Computed properties of CaGaAlSe2S2 (P21)

This crystal was derived from CaGaAlS4 (Cmcm) by replacing 50% of the S by Se in an ordered pattern.

The geometry is from r2SCAN (our DFT code, 500 eV cutoff) under symmetry constraints. Values from the hybrid HSE06 (our DFT code) and PBEsol (our DFT code) follow a separate relaxation.

Computing times, on virtual CPUs of a shared AMD EPYC server
Method | k-points | One run
r2SCAN (our DFT code) | 4×4×4 | 2.6 min on 1 CPU
PBEsol (our DFT code) | 4×4×4 | 84 s on 1 CPU
r2SCAN+rVV10 (our DFT code) | 4×4×4 | 75 s on 2 CPUs
DD-r2SCANH (VASP) | 2×2×2 | not given
HSE06 (our DFT code) | 3×3×3 | 1.8 min on 2 CPUs
One run is the wall time to compute the 14-atom cell from scratch, at fixed geometry with those k-points, plus any analysis of its bands, orbitals and charges, which differs between methods. One run of DD-r2SCANH (VASP) leaves out the run for its permittivity. Semilocal runs correct the energies, forces and stresses of HSE06 (our DFT code) for a coarse k-mesh, and a single run's time leaves them out.

The formation energy's elemental references include the S8 molecule. The HSE06 k-mesh is coarse, which can put its gap about 0.05 eV off.

{"space_group": "P21 (No. 4)", "abc_angstrom": [6.971, 7.646, 6.977], "angles": [90, 112.7, 90], "sites": [["Al", "2a", 0.6253, 0.2554, 0.3502], ["Se", "2a", 0.7578, 0.0025, 0.2415], ["S", "2a", 0.7487, 0.497, 0.2527], ["Se", "2a", 0.2785, 0.7498, 0.2801], ["S", "2a", 0.2747, 0.2501, 0.2737], ["Ca", "2a", 0.9877, 0.4997, 0.0119], ["Ga", "2a", 0.3483, 0.2454, 0.6298]]}

At 0 K, r2SCAN finds no imaginary vibration at the zone centre, though PBEsol finds a vibration that is very soft or unstable. Its r2SCAN energy of mixing from CaGaAlS4 and CaGaAlSe4 in the Cmcm structure is +6 meV/atom.

Band gap (eV): r2SCAN gives 1.69, HSE06 gives 2.35, PBEsol gives 1.17
Formation energy (eV/atom): r2SCAN gives −1.333, HSE06 gives −1.274, PBEsol gives −1.122
Volume per atom (Å³): r2SCAN gives 24.51, HSE06 gives 24.64, PBEsol gives 24.05
Mean static permittivity: r2SCAN gives 9.4

In r2SCAN the gap is indirect; the valence edge is mainly Se p and S p. The hybrid DD-r2SCANH in the program VASP disagrees on the band gap, giving 2.96 eV. TM in the program VASP has no result, as its relaxation didn't settle in 14 steps.